Relaxed structures: BaPd2Au4

One point defect at a time was put into BaPd2Au4: Ba vacancy; Au-on-Ba antisite; Au vacancy. The perfect cell has 28 atoms. Its lattice was held, and the atoms relaxed.

BaPd2Au4 (I4/mmm), relaxed in PBEsol (VASP):
{"group": "I4/mmm", "cell": {"a": 7.02, "c": 5.458}, "sites": [["Au", "8h", 0.1964, 0.1964, 0.5], ["Ba", "2a", 0, 0, 0], ["Pd", "4d", 0, 0.5, 0.25]]}

A neutral Ba vacancy in BaPd2Au4 (I4/mmm), 28-atom cell, relaxed in r2SCAN (VASP):
{"group": "I4/mmm", "cell": {"a": 10.062, "c": 11.068}, "sites": [["Au", "8i", 0, 0.2764, 0], ["Au", "8j", 0, 0.3131, 0.5], ["Au", "16n", 0, 0.1945, 0.2462], ["Ba", "2b", 0, 0, 0.5], ["Ba", "4d", 0, 0.5, 0.25], ["Pd", "16m", 0.2483, 0.2483, 0.3748]]}

A neutral Ba vacancy in BaPd2Au4 (I4/mmm), 28-atom cell, relaxed in PBEsol (VASP):
{"group": "I4/mmm", "cell": {"a": 9.928, "c": 10.915}, "sites": [["Au", "8i", 0, 0.2758, 0], ["Au", "8j", 0, 0.313, 0.5], ["Au", "16n", 0, 0.1955, 0.2475], ["Ba", "2b", 0, 0, 0.5], ["Ba", "4d", 0, 0.5, 0.25], ["Pd", "16m", 0.2485, 0.2485, 0.3748]]}

A neutral Au-on-Ba antisite in BaPd2Au4 (I4/mmm), 28-atom cell, relaxed in r2SCAN (VASP):
{"group": "I4mm", "cell": {"a": 10.062, "c": 11.068}, "sites": [["Au", "2a", 0, 0, 0.9413], ["Au", "8d", 0, 0.195, 0.2506], ["Au", "8d", 0, 0.1965, 0.7476], ["Au", "8d", 0, 0.2733, 0.0015], ["Au", "8d", 0, 0.3161, 0.5057], ["Ba", "2a", 0, 0, 0.4983], ["Ba", "4b", 0, 0.5, 0.2556], ["Pd", "8c", 0.2468, 0.2468, 0.3779], ["Pd", "8c", 0.2498, 0.2498, 0.128]]}

A neutral Au-on-Ba antisite in BaPd2Au4 (I4/mmm), 28-atom cell, relaxed in PBEsol (VASP):
{"group": "I4mm", "cell": {"a": 9.928, "c": 10.915}, "sites": [["Au", "2a", 0, 0, 0.9415], ["Au", "8d", 0, 0.1958, 0.2517], ["Au", "8d", 0, 0.1974, 0.7476], ["Au", "8d", 0, 0.2736, 0.0019], ["Au", "8d", 0, 0.3161, 0.5046], ["Ba", "2a", 0, 0, 0.4992], ["Ba", "4b", 0, 0.5, 0.2548], ["Pd", "8c", 0.2477, 0.2477, 0.3777], ["Pd", "8c", 0.2499, 0.2499, 0.1279]]}

A neutral Au vacancy in BaPd2Au4 (I4/mmm), 28-atom cell, relaxed in r2SCAN (VASP):
{"group": "Imm2", "cell": {"a": 10.062, "b": 11.068, "c": 10.062}, "sites": [["Au", "2a", 0, 0, 0.2975], ["Au", "2b", 0, 0.5, 0.3094], ["Au", "2b", 0, 0.5, 0.6956], ["Au", "4c", 0.1922, 0, 0.5117], ["Au", "4c", 0.1981, 0.5, 0.5025], ["Au", "4d", 0, 0.2386, 0.1926], ["Au", "4d", 0, 0.2605, 0.8052], ["Au", "8e", 0.1962, 0.2506, 0.0003], ["Ba", "2a", 0, 0, 0.9503], ["Ba", "2b", 0, 0.5, 0.0049], ["Ba", "4d", 0, 0.2447, 0.502], ["Pd", "8e", 0.2411, 0.3729, 0.2535], ["Pd", "8e", 0.2496, 0.3754, 0.7508]]}

A neutral Au vacancy in BaPd2Au4 (I4/mmm), 28-atom cell, relaxed in PBEsol (VASP):
{"group": "Imm2", "cell": {"a": 9.928, "b": 10.915, "c": 9.928}, "sites": [["Au", "2a", 0, 0, 0.2961], ["Au", "2b", 0, 0.5, 0.3077], ["Au", "2b", 0, 0.5, 0.6959], ["Au", "4c", 0.1931, 0, 0.5101], ["Au", "4c", 0.1986, 0.5, 0.5023], ["Au", "4d", 0, 0.2415, 0.1942], ["Au", "4d", 0, 0.259, 0.8046], ["Au", "8e", 0.1971, 0.2506, 0.0007], ["Ba", "2a", 0, 0, 0.9527], ["Ba", "2b", 0, 0.5, 0.0036], ["Ba", "4d", 0, 0.2444, 0.5022], ["Pd", "8e", 0.2429, 0.3731, 0.2532], ["Pd", "8e", 0.25, 0.3755, 0.7513]]}
